Computed properties of CoPtCuNi (P4mm)

CoPtCuNi was modelled from CoPtPdNi (P4mm; itself made from CoPt by substitution) by replacing Pd by Cu.

We optimised the atoms and lattice with plane-wave PBE in VASP, keeping the symmetry. We then ran SCAN (VASP) on the result. For comparison we relaxed it with the machine-learned potential PET-OMat-S.

Computing times, on virtual CPUs of a shared server
Method | k-points | One run
PBE (VASP) | 14×14×5 | 3.3 min on 1 CPU
SCAN (VASP) | 14×14×5 | 11 min on 2 CPUs
PET-OMat-S | n/a | under 1 s on 1 CPU
One run is the wall time to compute the 4-atom cell from scratch, at fixed geometry with those k-points, plus any analysis of its bands, orbitals and charges, which differs between methods.

The plasma energy is the unscreened one, from the bands' slopes on the Fermi surface, which was sampled on a fine grid of its own, and not on the k-mesh. It is not the plasmon's energy, which is shifted by transitions between bands. Among metals that have been measured, Drude fits to optical data mostly come within 10% of such values for simple and noble metals. They are up to about 40% lower for transition metals and their compounds, and lower still for strongly correlated ones. The mean over directions is a root mean square. Spin-orbit coupling can matter with Pt: in tests on metals with 5d elements, it lowered the plasma energy by 5% typically and 17% at most. Bulk CoPtCuNi was computed with parallel spins. At its relaxed geometry under PBE, the lower of two antiparallel starts ends about 15 meV per magnetic atom higher, and no other order was tried.

The crystal is tetragonal (P4mm). Its primitive cell in POSCAR format:
CoPtCuNi
1.0
2.657 0 0
0 2.657 0
0 0 7.072
Co Ni Cu Pt
1 1 1 1
Direct
0 0 0.0098
0 0 0.4869
0.5 0.5 0.2513
0.5 0.5 0.7519

Formation energy (eV/atom): PBE gives 0.015, PET-OMat-S gives 0.015
Spin moment per atom (μB): PBE gives 0.60, SCAN gives 0.69
Volume per atom (Å³): PBE gives 12.48, PET-OMat-S gives 12.39
Drude plasma energy (mean over directions), in eV: PBE gives 5.59

It has no band gap in PBE, and the states at the Fermi level are mainly Co d and Ni d.

At 0 K, PET-OMat-S finds no imaginary vibration in a supercell of 64 atoms.